Relaxed structures: CaCu2O3

In CaCu2O3, one Ca atom in 8 was replaced by Sr or Sb. All runs used one cell of 48 atoms, in which the atoms and the lattice relaxed.

Sr substituting for Ca in CaCu2O3 (Pmmn), 1 in 8, relaxed in r2SCAN:
{"group": "Amm2", "cell": {"a": 10.546, "b": 8.026, "c": 13.931}, "sites": [["Ca", "2a", 0, 0, 0.2818], ["Ca", "2a", 0, 0, 0.5249], ["Ca", "2a", 0, 0, 0.7733], ["Ca", "4e", 0.5, 0.2472, 0.7245], ["Ca", "4e", 0.5, 0.2488, 0.4748], ["Cu", "4c", 0.3342, 0, 0.5989], ["Cu", "4c", 0.3358, 0, 0.8483], ["Cu", "4c", 0.3375, 0, 0.3472], ["Cu", "4c", 0.3391, 0, 0.1015], ["Cu", "8f", 0.167, 0.2492, 0.3976], ["Cu", "8f", 0.1677, 0.2499, 0.6546], ["O", "2b", 0.5, 0, 0.0468], ["O", "2b", 0.5, 0, 0.2959], ["O", "2b", 0.5, 0, 0.5522], ["O", "2b", 0.5, 0, 0.8009], ["O", "4c", 0.1645, 0, 0.6435], ["O", "4c", 0.1663, 0, 0.8901], ["O", "4c", 0.171, 0, 0.3951], ["O", "4c", 0.1756, 0, 0.1544], ["O", "4d", 0, 0.2409, 0.4401], ["O", "4d", 0, 0.245, 0.1982], ["O", "8f", 0.3354, 0.2497, 0.1072], ["O", "8f", 0.3369, 0.25, 0.3557], ["Sr", "2a", 0, 0, 0.0304]]}

Sr substituting for Ca in CaCu2O3 (Pmmn), 1 in 8, relaxed in PBEsol:
{"group": "Amm2", "cell": {"a": 10.179, "b": 8.085, "c": 14.292}, "sites": [["Ca", "2a", 0, 0, 0.283], ["Ca", "2a", 0, 0, 0.5276], ["Ca", "2a", 0, 0, 0.7759], ["Ca", "4e", 0.5, 0.2481, 0.722], ["Ca", "4e", 0.5, 0.2486, 0.4724], ["Cu", "4c", 0.335, 0, 0.5956], ["Cu", "4c", 0.3368, 0, 0.8442], ["Cu", "4c", 0.3382, 0, 0.3432], ["Cu", "4c", 0.3403, 0, 0.0978], ["Cu", "8f", 0.166, 0.2492, 0.4012], ["Cu", "8f", 0.1667, 0.2496, 0.6582], ["O", "2b", 0.5, 0, 0.0361], ["O", "2b", 0.5, 0, 0.2851], ["O", "2b", 0.5, 0, 0.5411], ["O", "2b", 0.5, 0, 0.7888], ["O", "4c", 0.1644, 0, 0.6458], ["O", "4c", 0.1663, 0, 0.8925], ["O", "4c", 0.1707, 0, 0.3967], ["O", "4c", 0.176, 0, 0.1563], ["O", "4d", 0, 0.2417, 0.4528], ["O", "4d", 0, 0.2459, 0.2107], ["O", "8f", 0.3352, 0.2491, 0.1048], ["O", "8f", 0.3371, 0.2498, 0.3531], ["Sr", "2a", 0, 0, 0.0324]]}

Sr substituting for Ca in CaCu2O3 (Pmmn), 1 in 8, relaxed in HSE06 (doubtful: it relaxed to a cell whose proportions differ from the given one's by over 8%):
{"group": "Amm2", "cell": {"a": 9.89, "b": 8.516, "c": 14.512}, "sites": [["Ca", "2a", 0, 0, 0.2322], ["Ca", "2a", 0, 0, 0.4776], ["Ca", "2a", 0, 0, 0.7264], ["Ca", "4e", 0.5, 0.2416, 0.27], ["Ca", "4e", 0.5, 0.2488, 0.5199], ["Cu", "4c", 0.3327, 0, 0.1551], ["Cu", "4c", 0.3333, 0, 0.4073], ["Cu", "4c", 0.341, 0, 0.6532], ["Cu", "4c", 0.3416, 0, 0.8972], ["Cu", "8f", 0.1662, 0.2466, 0.6009], ["Cu", "8f", 0.1676, 0.2499, 0.344], ["O", "2b", 0.5, 0, 0.2101], ["O", "2b", 0.5, 0, 0.4664], ["O", "2b", 0.5, 0, 0.7181], ["O", "2b", 0.5, 0, 0.9622], ["O", "4c", 0.1616, 0, 0.1096], ["O", "4c", 0.1621, 0, 0.3576], ["O", "4c", 0.1671, 0, 0.6054], ["O", "4c", 0.1718, 0, 0.8443], ["O", "4d", 0, 0.2418, 0.543], ["O", "4d", 0, 0.2478, 0.7861], ["O", "8f", 0.339, 0.2163, 0.8927], ["O", "8f", 0.3399, 0.2158, 0.6455], ["Sr", "2a", 0, 0, 0.9775]]}

Sb substituting for Ca in CaCu2O3 (Pmmn), 1 in 8, relaxed in r2SCAN:
{"group": "Amm2", "cell": {"a": 9.98, "b": 8.297, "c": 14.402}, "sites": [["Ca", "2a", 0, 0, 0.2722], ["Ca", "2a", 0, 0, 0.5262], ["Ca", "2a", 0, 0, 0.7669], ["Ca", "4e", 0.5, 0.2449, 0.4738], ["Ca", "4e", 0.5, 0.248, 0.7256], ["Cu", "4c", 0.334, 0, 0.3414], ["Cu", "4c", 0.3348, 0, 0.5954], ["Cu", "4c", 0.336, 0, 0.8498], ["Cu", "4c", 0.345, 0, 0.0978], ["Cu", "8f", 0.1664, 0.2403, 0.4017], ["Cu", "8f", 0.1671, 0.2462, 0.1572], ["O", "2b", 0.5, 0, 0.0265], ["O", "2b", 0.5, 0, 0.2835], ["O", "2b", 0.5, 0, 0.5389], ["O", "2b", 0.5, 0, 0.7884], ["O", "4c", 0.1494, 0, 0.9011], ["O", "4c", 0.1632, 0, 0.6449], ["O", "4c", 0.1638, 0, 0.3965], ["O", "4c", 0.1861, 0, 0.1648], ["O", "4d", 0, 0.2479, 0.2141], ["O", "4d", 0, 0.2486, 0.9619], ["O", "8f", 0.3368, 0.2348, 0.8528], ["O", "8f", 0.3379, 0.2369, 0.1034], ["Sb", "2a", 0, 0, 0.0026]]}

Sb substituting for Ca in CaCu2O3 (Pmmn), 1 in 8, relaxed in PBEsol:
{"group": "Amm2", "cell": {"a": 9.9, "b": 8.288, "c": 14.341}, "sites": [["Ca", "2a", 0, 0, 0.2727], ["Ca", "2a", 0, 0, 0.5265], ["Ca", "2a", 0, 0, 0.7697], ["Ca", "4e", 0.5, 0.2449, 0.4736], ["Ca", "4e", 0.5, 0.249, 0.7252], ["Cu", "4c", 0.3341, 0, 0.3424], ["Cu", "4c", 0.335, 0, 0.5954], ["Cu", "4c", 0.3364, 0, 0.8498], ["Cu", "4c", 0.3439, 0, 0.0959], ["Cu", "8f", 0.1659, 0.2479, 0.1565], ["Cu", "8f", 0.1661, 0.2417, 0.4027], ["O", "2b", 0.5, 0, 0.0255], ["O", "2b", 0.5, 0, 0.2839], ["O", "2b", 0.5, 0, 0.5378], ["O", "2b", 0.5, 0, 0.7868], ["O", "4c", 0.1518, 0, 0.9023], ["O", "4c", 0.163, 0, 0.6455], ["O", "4c", 0.1631, 0, 0.3962], ["O", "4c", 0.1799, 0, 0.1584], ["O", "4d", 0, 0.2487, 0.2155], ["O", "4d", 0, 0.2489, 0.9639], ["O", "8f", 0.3371, 0.2334, 0.8528], ["O", "8f", 0.3375, 0.2368, 0.103], ["Sb", "2a", 0, 0, 0.009]]}

Sb substituting for Ca in CaCu2O3 (Pmmn), 1 in 8, relaxed in HSE06 (doubtful: the cells may differ in a second way, such as a distortion that only some of them made, so their differences needn't come from the stated change):
{"group": "Amm2", "cell": {"a": 9.825, "b": 8.586, "c": 14.595}, "sites": [["Ca", "2a", 0, 0, 0.2428], ["Ca", "2a", 0, 0, 0.4794], ["Ca", "2a", 0, 0, 0.7306], ["Ca", "4e", 0.5, 0.2428, 0.518], ["Ca", "4e", 0.5, 0.2479, 0.268], ["Cu", "4c", 0.332, 0, 0.4044], ["Cu", "4c", 0.336, 0, 0.6588], ["Cu", "4c", 0.3371, 0, 0.1466], ["Cu", "4c", 0.3452, 0, 0.898], ["Cu", "8f", 0.1668, 0.2416, 0.845], ["Cu", "8f", 0.1676, 0.2362, 0.6001], ["O", "2b", 0.5, 0, 0.2082], ["O", "2b", 0.5, 0, 0.4602], ["O", "2b", 0.5, 0, 0.7208], ["O", "2b", 0.5, 0, 0.9687], ["O", "4c", 0.1481, 0, 0.1057], ["O", "4c", 0.1593, 0, 0.3592], ["O", "4c", 0.1643, 0, 0.6067], ["O", "4c", 0.1796, 0, 0.8401], ["O", "4d", 0, 0.2457, 0.785], ["O", "4d", 0, 0.2494, 0.0391], ["O", "8f", 0.3399, 0.2174, 0.1428], ["O", "8f", 0.3404, 0.2133, 0.8927], ["Sb", "2a", 0, 0, 0.0084]]}
